Computed properties of In6Ga3BP4As6 (C2)

In6Ga3BP4As6 was built from In3Ga2P2As3 (Imm2; itself made from InAs by substitution) by replacing 25% of the Ga by B in an ordered pattern.

Structure relaxed by r2SCAN in the program VASP. Also run on that structure: the hybrid HSE06 (VASP). Relaxed separately: PBEsol (VASP).

Computing times, on virtual CPUs of a shared Intel Xeon server
Method | k-points | One run
r2SCAN (VASP) | 4×4×4 | 3.1 min on 16 CPUs
PBEsol (VASP) | 4×4×4 | 2.8 min on 8 CPUs
HSE06 (VASP) | 2×2×2 | 7.4 min on 16 CPUs
One run is the wall time to compute the 20-atom cell from scratch, at fixed geometry with those k-points, plus any analysis of its bands, orbitals and charges, which differs between methods.

The formation energy's elemental references include orthorhombic P.

data_In6Ga3BP4As6
_symmetry_space_group_name_H-M 'C2'
_symmetry_Int_Tables_number 5
_cell_length_a 5.741
_cell_length_b 29.048
_cell_length_c 5.74
_cell_angle_alpha 90
_cell_angle_beta 90.19
_cell_angle_gamma 90
loop_
_atom_site_label
_atom_site_fract_x
_atom_site_fract_y
_atom_site_fract_z
P1 0.2192 0.1358 0.7188
P2 0.2495 0.3524 0.7425
B1 0 0.099 0.5
Ga1 0 0.5973 0
Ga2 0 0.5086 0.5
Ga3 0 0.0089 0
As1 0.2568 0.2442 0.2419
As2 0.2244 0.057 0.2759
As3 0.2438 0.461 0.2425
In1 0 0.6885 0.5
In2 0 0.1881 0
In3 0 0.9065 0.5
In4 0 0.4027 0
In5 0 0.2976 0.5
In6 0 0.802 0

Property | Method and value
Band gap (eV) | r2SCAN gives 0.54, HSE06 gives 0.95, PBEsol gives 0.15
Formation energy (eV/atom) | r2SCAN gives −0.298, PBEsol gives −0.150
Volume per atom (Å³) | r2SCAN gives 23.93, PBEsol gives 23.65
Harmonic-mean electron mass (m_e) | r2SCAN gives 0.060

In r2SCAN the gap is direct in this ordered cell.

At 0 K, the machine-learned potential MACE-MPA-0 finds no imaginary vibration in a supercell of 80 atoms.